Relaxed structures: LaIrSi3

One point defect at a time was put into LaIrSi3: Si vacancy (4-fold site); Ir-on-Si antisite (5-fold site); La vacancy. The perfect cell has 25 atoms. Its lattice was held, and the atoms relaxed.

A neutral Si vacancy (4-fold site) in LaIrSi3 (I4mm), 25-atom cell, relaxed in r2SCAN (VASP):
24
Lattice="-2.1435 -6.4304 -4.9347 -6.4304 2.1435 -4.9347 2.1435 6.4304 -4.9347" pbc="T T T"
Si -6.37 -0.034 -12.456
Si -4.279 2.153 -12.444
La -4.315 -0.051 -9.907
La -4.312 4.289 -9.842
Si -6.446 -2.163 -9.012
Si -2.176 2.06 -8.978
Si -4.287 -2.143 -7.529
Si -6.416 -0.006 -7.524
Si -2.151 -0.009 -7.51
Si -4.225 2.159 -7.511
Si -0.06 2.178 -7.522
Ir 0 0 -6.478
Ir -4.279 -4.277 -6.431
Ir -4.295 -0.01 -6.431
Ir -4.357 4.284 -6.443
Ir 0.07 4.29 -6.443
La -2.115 2.194 -4.972
La -2.118 -2.145 -4.908
Si 0 0 -4.094
Si 0.016 4.307 -4.077
Si -4.255 0.084 -4.044
Si -2.205 -0.016 -2.577
Si -0.015 2.15 -2.59
La 0 0 -0.013

A neutral La vacancy in LaIrSi3 (I4mm), 25-atom cell, relaxed in r2SCAN (VASP):
{"group": "I4", "cell": {"a": 9.586, "c": 9.869}, "sites": [["Ir", "2a", 0, 0, 0.0512], ["Ir", "8c", 0.1026, 0.3032, 0.5548], ["La", "8c", 0.1004, 0.3001, 0.8989], ["Si", "2a", 0, 0, 0.8093], ["Si", "4b", 0, 0.5, 0.1633], ["Si", "8c", 0.0947, 0.8089, 0.6523], ["Si", "8c", 0.0957, 0.2884, 0.3167], ["Si", "8c", 0.0983, 0.804, 0.1676]]}
